Relaxed structures: Zr6C5N

One point defect at a time was put into Zr6C5N: Zr vacancy (site 1 of 3); Zr vacancy (site 3 of 3). The perfect cell has 36 atoms. Its lattice was held, and the atoms relaxed.

Zr6C5N (P-3m1), relaxed in PBEsol (VASP):
{"group": "P-3m1", "cell": {"a": 3.294, "c": 16.099}, "sites": [["C", "1b", 0, 0, 0.5], ["C", "2d", "1/3", "2/3", 0.3319], ["C", "2d", "1/3", "2/3", 0.8371], ["N", "1a", 0, 0, 0], ["Zr", "2c", 0, 0, 0.2505], ["Zr", "2d", "1/3", "2/3", 0.0843], ["Zr", "2d", "1/3", "2/3", 0.5832]]}

A neutral Zr vacancy (site 1 of 3) in Zr6C5N (P-3m1), 36-atom cell, relaxed in PBEsol (VASP):
{"group": "P31m", "cell": {"a": 5.706, "c": 16.099}, "sites": [["C", "1a", 0, 0, 0.1642], ["C", "1a", 0, 0, 0.6695], ["C", "2b", "1/3", "2/3", 0.1641], ["C", "2b", "1/3", "2/3", 0.667], ["C", "3c", 0, 0.3334, 0.3322], ["C", "3c", 0, 0.3536, 0.8337], ["C", "3c", 0, 0.6666, 0.5001], ["N", "3c", 0, 0.6452, 0.0056], ["Zr", "1a", 0, 0, 0.4161], ["Zr", "2b", "1/3", "2/3", 0.4159], ["Zr", "2b", "1/3", "2/3", 0.9166], ["Zr", "3c", 0, 0.3272, 0.079], ["Zr", "3c", 0, 0.3354, 0.5842], ["Zr", "3c", 0, 0.6652, 0.2478], ["Zr", "3c", 0, 0.6705, 0.7532]]}

A neutral Zr vacancy (site 3 of 3) in Zr6C5N (P-3m1), 36-atom cell, relaxed in PBEsol (VASP):
{"group": "P31m", "cell": {"a": 5.706, "c": 16.099}, "sites": [["C", "1a", 0, 0, 0.1636], ["C", "1a", 0, 0, 0.6658], ["C", "2b", "1/3", "2/3", 0.1618], ["C", "2b", "1/3", "2/3", 0.6687], ["C", "3c", 0, 0.3335, 0.8368], ["C", "3c", 0, 0.3518, 0.3279], ["C", "3c", 0, 0.6467, 0.5027], ["N", "3c", 0, 0.6666, 0.9995], ["Zr", "1a", 0, 0, 0.9163], ["Zr", "2b", "1/3", "2/3", 0.4164], ["Zr", "2b", "1/3", "2/3", 0.9166], ["Zr", "3c", 0, 0.3295, 0.5817], ["Zr", "3c", 0, 0.3353, 0.0856], ["Zr", "3c", 0, 0.6647, 0.7498], ["Zr", "3c", 0, 0.6725, 0.253]]}
